Relaxed structures: Y3PtZn2

Films of Y3PtZn2 were cut with (10-10) or (11-20) faces. Each has the bulk's composition, and bare surfaces. Indices refer to the conventional cell of the ordered crystal (P-3m1). On the cubic axes of the simpler crystal in which Zn and Pt aren't told apart, (10-10) is of the type {211} and (11-20) is of the type {110}. The in-plane lattice was held at the bulk's, and all atoms relaxed.

Y3PtZn2 (P-3m1), relaxed in r2SCAN+SOC:
{"group": "P-3m1", "cell": {"a": 4.974, "c": 6.134}, "sites": [["Pt", "1b", 0, 0, 0.5], ["Y", "1a", 0, 0, 0], ["Y", "2d", "1/3", "2/3", 0.6541], ["Zn", "2d", "1/3", "2/3", 0.143]]}

The (10-10) surface of Y3PtZn2 (P-3m1), 8.5 Å film, relaxed in r2SCAN:
12
Lattice="4.9749 0 0 0 6.1396 0 0 0 20.1069" pbc="T T F"
Zn 0 0.67 6.383
Y 0 3.726 6.537
Y 2.487 0.029 7.783
Pt 2.487 3.274 8.099
Zn 0 5.088 9.204
Y 0 1.973 9.354
Y 2.487 4.167 10.753
Zn 2.487 1.051 10.903
Pt 0 2.866 12.008
Y 0 6.111 12.323
Y 2.487 2.413 13.569
Zn 2.487 5.47 13.724

The (10-10) surface of Y3PtZn2 (P-3m1), 8.5 Å film, relaxed in PBEsol:
12
Lattice="4.9242 0 0 0 6.0702 0 0 0 20.1069" pbc="T T F"
Zn 0 0.675 6.415
Y 0 3.698 6.577
Y 2.462 0.021 7.808
Pt 2.462 3.227 8.124
Zn 0 5.023 9.226
Y 0 1.941 9.349
Y 2.462 4.129 10.758
Zn 2.462 1.048 10.88
Pt 0 2.843 11.983
Y 0 6.049 12.299
Y 2.462 2.372 13.53
Zn 2.462 5.395 13.691

The (10-10) surface of Y3PtZn2 (P-3m1), 8.5 Å film, relaxed in r2SCAN+SOC:
12
Lattice="4.9741 0 0 0 6.1327 0 0 0 20.1069" pbc="T T F"
Zn 0 0.66 6.373
Y 0 3.711 6.535
Y 2.487 0.03 7.786
Pt 2.487 3.265 8.1
Zn 0 5.078 9.198
Y 0 1.97 9.356
Y 2.487 4.163 10.751
Zn 2.487 1.055 10.909
Pt 0 2.868 12.007
Y 0 6.102 12.321
Y 2.487 2.421 13.572
Zn 2.487 5.473 13.734

The (11-20) surface of Y3PtZn2 (P-3m1), 9.8 Å film, relaxed in r2SCAN:
24
Lattice="6.1396 0 0 0 8.6168 0 0 0 20.3857" pbc="T T F"
Y 0 4.308 6.344
Y 2.189 1.52 6.405
Y 3.951 7.097 6.405
Zn 5.276 1.317 6.49
Zn 0.864 7.3 6.49
Pt 3.07 4.308 6.899
Pt 3.07 0 8.71
Zn 0.937 2.898 8.752
Zn 5.202 5.719 8.752
Y 0 0 9.001
Y 4.08 2.845 9.027
Y 2.059 5.772 9.027
Y 2.059 1.464 11.359
Y 0 4.308 11.385
Y 4.08 7.153 11.359
Zn 5.202 1.411 11.634
Zn 0.937 7.206 11.634
Pt 3.07 4.308 11.676
Pt 3.07 0 13.486
Zn 0.864 2.992 13.896
Zn 5.276 5.625 13.896
Y 0 0 14.042
Y 3.951 2.788 13.981
Y 2.189 5.828 13.981

The (11-20) surface of Y3PtZn2 (P-3m1), 9.8 Å film, relaxed in PBEsol:
24
Lattice="6.0702 0 0 0 8.529 0 0 0 20.3857" pbc="T T F"
Y 2.159 1.505 6.436
Y 0 4.264 6.383
Y 3.911 7.024 6.436
Zn 5.205 1.314 6.549
Zn 0.865 7.215 6.549
Pt 3.035 4.264 6.933
Pt 3.035 0 8.709
Zn 0.936 2.871 8.761
Zn 5.134 5.658 8.761
Y 0 0 9.018
Y 4.04 2.813 9.046
Y 2.03 5.716 9.046
Y 2.03 1.452 11.34
Y 4.04 7.077 11.34
Y 0 4.264 11.368
Zn 5.134 1.393 11.625
Zn 0.936 7.136 11.625
Pt 3.035 4.264 11.676
Pt 3.035 0 13.453
Zn 0.865 2.95 13.837
Zn 5.205 5.579 13.837
Y 0 0 14.003
Y 3.911 2.76 13.95
Y 2.159 5.769 13.95

The (11-20) surface of Y3PtZn2 (P-3m1), 9.8 Å film, relaxed in r2SCAN+SOC:
24
Lattice="6.1327 0 0 0 8.6154 0 0 0 20.3857" pbc="T T F"
Y 0 4.308 6.339
Y 2.194 1.525 6.402
Y 3.939 7.09 6.402
Zn 5.273 1.312 6.491
Zn 0.86 7.304 6.491
Pt 3.066 4.308 6.904
Pt 3.066 0 8.705
Zn 0.94 2.901 8.745
Zn 5.192 5.715 8.745
Y 0 0 9.002
Y 4.078 2.843 9.03
Y 2.055 5.772 9.03
Y 2.055 1.464 11.356
Y 0 4.308 11.384
Y 4.078 7.151 11.356
Zn 5.192 1.407 11.641
Zn 0.94 7.208 11.641
Pt 3.066 4.308 11.681
Pt 3.066 0 13.482
Zn 0.86 2.996 13.895
Zn 5.273 5.619 13.895
Y 0 0 14.046
Y 3.939 2.782 13.984
Y 2.194 5.833 13.984
